Relaxed structures: NbBi2O6

In NbBi2O6, every Bi atom was replaced by P, As or Sb. Each began in the structure of NbBi2O6, and the atoms and the lattice relaxed within its symmetry.

NbBi2O6 (Pbca), unstable to distortion according to a learned potential, relaxed in PBEsol:
{"group": "Pbca", "cell": {"a": 5.385, "b": 5.415, "c": 16.627}, "sites": [["Bi", "8c", 0.0248, 0.1193, 0.3287], ["Nb", "4a", 0, 0, 0], ["O", "8c", 0.1025, 0.5104, 0.3869], ["O", "8c", 0.1962, 0.7028, 0.0274], ["O", "8c", 0.2429, 0.6551, 0.7447]]}

NbSb2O6 (Pbca), unstable to distortion according to a learned potential, relaxed in r2SCAN:
{"group": "Pbca", "cell": {"a": 5.195, "b": 5.471, "c": 17.401}, "sites": [["Nb", "4a", 0, 0, 0], ["O", "8c", 0.1306, 0.0081, 0.8885], ["O", "8c", 0.1489, 0.6744, 0.7671], ["O", "8c", 0.2196, 0.7277, 0.0272], ["Sb", "8c", 0.062, 0.1637, 0.3279]]}

NbSb2O6 (Pbca), held on the lattice of NbBi2O6, relaxed in PBEsol:
{"group": "Pbca", "cell": {"a": 5.385, "b": 5.415, "c": 16.627}, "sites": [["Nb", "4a", 0, 0, 0], ["O", "8c", 0.1195, 0.006, 0.8858], ["O", "8c", 0.1682, 0.6763, 0.7599], ["O", "8c", 0.2122, 0.7213, 0.027], ["Sb", "8c", 0.0582, 0.1512, 0.3278]]}
